Crystal record: Co4NiRuCu2 (P2/m)

This crystal was derived from Co2NiCu (P2/m; itself made from Ni by substitution) by making a 1 + 1 superlattice of Ni and Pt (001) planes ({0001} on the underlying hexagonal axes), then replacing Pt by Ru.

We optimised the atoms and lattice with plane-wave PBEsol in VASP, keeping the symmetry. For comparison we relaxed it with the machine-learned potential PET-OMat-S.

Computing times, on virtual CPUs of a shared server
Method | k-points | One run
PBEsol (VASP) | 15×9×5 | 2.7 min on 16 CPUs
PET-OMat-S | n/a | under 1 s on 1 CPU
One run is the wall time to compute the 8-atom cell from scratch, at fixed geometry with those k-points, plus any analysis of its bands, orbitals and charges, which differs between methods.

The density of states is a broadened average over interpolated bands, and can be 20% or more from the value at the Fermi level itself. The spins were started parallel, and another order may lie lower.

{"space_group": "P2/m (No. 10)", "abc_angstrom": [4.351, 2.487, 8.332], "angles": [90, 100.07, 90], "sites": [["Co", "2m", 0.2474, 0, 0.7447], ["Co", "2n", 0.2475, 0.5, 0.2539], ["Ru", "1e", 0.5, 0.5, 0], ["Ni", "1f", 0, 0.5, 0.5], ["Cu", "1a", 0, 0, 0], ["Cu", "1g", 0.5, 0, 0.5]]}

Property | Method and value
Formation energy (eV/atom) | PBEsol gives 0.187, PET-OMat-S gives 0.178
Spin moment per atom (μB) | PBEsol gives 0.91
Volume per atom (Å³) | PBEsol gives 11.10, PET-OMat-S gives 11.57
Bulk modulus (GPa) | PET-OMat-S gives 177
Density of states at E_F (states/eV per atom) | PBEsol gives 1.26

It has no band gap in PBEsol, and the states at the Fermi level are mainly Co d.

At 0 K, PET-OMat-S finds no imaginary vibration in a supercell of 64 atoms. In PBEsol it is unstable against its elements.